Relaxed structures: CaCoAuAl9

One point defect at a time was put into CaCoAuAl9: Al vacancy (2-fold site); Co-on-Al antisite (10-fold site); Co interstitial. The perfect cell has 24 atoms. Its lattice was held, and the atoms relaxed.

CaCoAuAl9 (P-6m2), relaxed in PBEsol (VASP):
{"group": "P-6m2", "cell": {"a": 8.041, "c": 3.878}, "sites": [["Al", "3j", 0.507, 0.014, 0], ["Al", "3k", 0.1963, 0.3926, 0.5], ["Al", "3k", 0.427, 0.2135, 0.5], ["Au", "1c", "1/3", "2/3", 0], ["Ca", "1a", 0, 0, 0], ["Co", "1e", "2/3", "1/3", 0]]}

CaCoAuAl9 (P-6m2), relaxed in PBE (CP2K):
{"group": "P-6m2", "cell": {"a": 8.095, "c": 3.918}, "sites": [["Al", "3j", 0.507, 0.014, 0], ["Al", "3k", 0.1962, 0.3923, 0.5], ["Al", "3k", 0.426, 0.213, 0.5], ["Au", "1c", "1/3", "2/3", 0], ["Ca", "1a", 0, 0, 0], ["Co", "1e", "2/3", "1/3", 0]]}

A neutral Al vacancy (2-fold site) in CaCoAuAl9 (P-6m2), 24-atom cell, relaxed in PBEsol (VASP):
23
Lattice="0 0 7.7559 8.0408 0 0 -4.0204 6.9635 0" pbc="T T T"
Co 4.02 2.353 0
Al 2.083 3.478 0
Al 5.957 3.478 0
Au 0 4.796 0
Ca 4.02 6.938 0
Al 2.625 1.449 1.838
Al 5.416 1.449 1.838
Al 0 2.764 1.898
Al -1.61 5.61 1.911
Al 1.61 5.61 1.911
Al 4.02 3.973 1.966
Ca 0 0.025 3.878
Al 4.02 0.105 3.878
Co 4.02 2.317 3.878
Al 2.042 3.326 3.878
Al 5.999 3.326 3.878
Au 0 4.651 3.878
Al 4.02 3.973 5.79
Al -1.61 5.61 5.845
Al 1.61 5.61 5.845
Al 2.625 1.449 5.918
Al 5.416 1.449 5.918
Al 0 2.764 5.858

A neutral Co-on-Al antisite (10-fold site) in CaCoAuAl9 (P-6m2), 24-atom cell, relaxed in PBEsol (VASP):
{"group": "Amm2", "cell": {"a": 7.756, "b": 8.041, "c": 13.927}, "sites": [["Al", "2a", 0, 0, 0.1937], ["Al", "2a", 0, 0, 0.7765], ["Al", "2b", 0.5, 0, 0.195], ["Al", "4c", 0.2559, 0, 0.4975], ["Al", "4d", 0, 0.1799, 0.6034], ["Al", "4d", 0, 0.2016, 0.3925], ["Al", "4e", 0.5, 0.1719, 0.6103], ["Al", "4e", 0.5, 0.223, 0.4037], ["Al", "8f", 0.2779, 0.206, 0.764], ["Au", "4c", 0.2488, 0, 0.3207], ["Ca", "4c", 0.2489, 0, 0.0011], ["Co", "2b", 0.5, 0, 0.8072], ["Co", "4c", 0.2436, 0, 0.6566]]}

A neutral Co interstitial in CaCoAuAl9 (P-6m2), 24-atom cell, relaxed in PBEsol (VASP):
25
Lattice="0 0 7.7559 8.0408 0 0 -4.0204 6.9635 0" pbc="T T T"
Al 4.164 0.156 0
Co 1.754 1.004 0
Co 4.171 2.384 0
Al -1.946 3.417 0
Al 2.219 3.481 0
Au 0.099 4.689 0
Ca 3.367 6.688 0
Al -1.907 5.928 1.513
Al 0.193 2.398 1.608
Al 2.831 1.587 1.939
Al 4.083 4.041 1.963
Al 5.579 1.495 2.05
Al 1.574 5.528 2.075
Al 3.55 0.011 3.878
Co 4.129 2.334 3.878
Al 1.939 3.066 3.878
Al -2.076 3.636 3.878
Au 0.094 4.593 3.878
Ca -3.971 6.939 3.878
Al 5.579 1.495 5.706
Al 1.574 5.528 5.681
Al 2.831 1.587 5.817
Al 4.083 4.041 5.793
Al 0.193 2.398 6.148
Al -1.907 5.928 6.243

A neutral Co interstitial in CaCoAuAl9 (P-6m2), 24-atom cell, relaxed in PBE (CP2K):
25
Lattice="0 0 7.8359 8.0951 0 0 -4.0476 7.0106 0" pbc="T T T"
Al 4.167 0.152 0
Co 1.762 1.033 0
Co 4.22 2.394 0
Al -1.956 3.466 0
Al 2.255 3.511 0
Au 0.115 4.722 0
Ca 3.378 6.746 0
Al -1.944 5.987 1.524
Al 0.195 2.443 1.64
Al 2.86 1.599 1.958
Al 4.132 4.073 1.985
Al 5.622 1.493 2.056
Al 1.586 5.563 2.099
Co 4.167 2.325 3.918
Al 1.985 3.09 3.918
Al -2.052 3.591 3.918
Au 0.115 4.604 3.918
Al -0.576 6.985 3.918
Ca 4.049 6.997 3.918
Al 1.586 5.563 5.737
Al 5.622 1.493 5.78
Al 2.86 1.599 5.878
Al 4.132 4.073 5.85
Al 0.195 2.443 6.196
Al -1.944 5.987 6.312
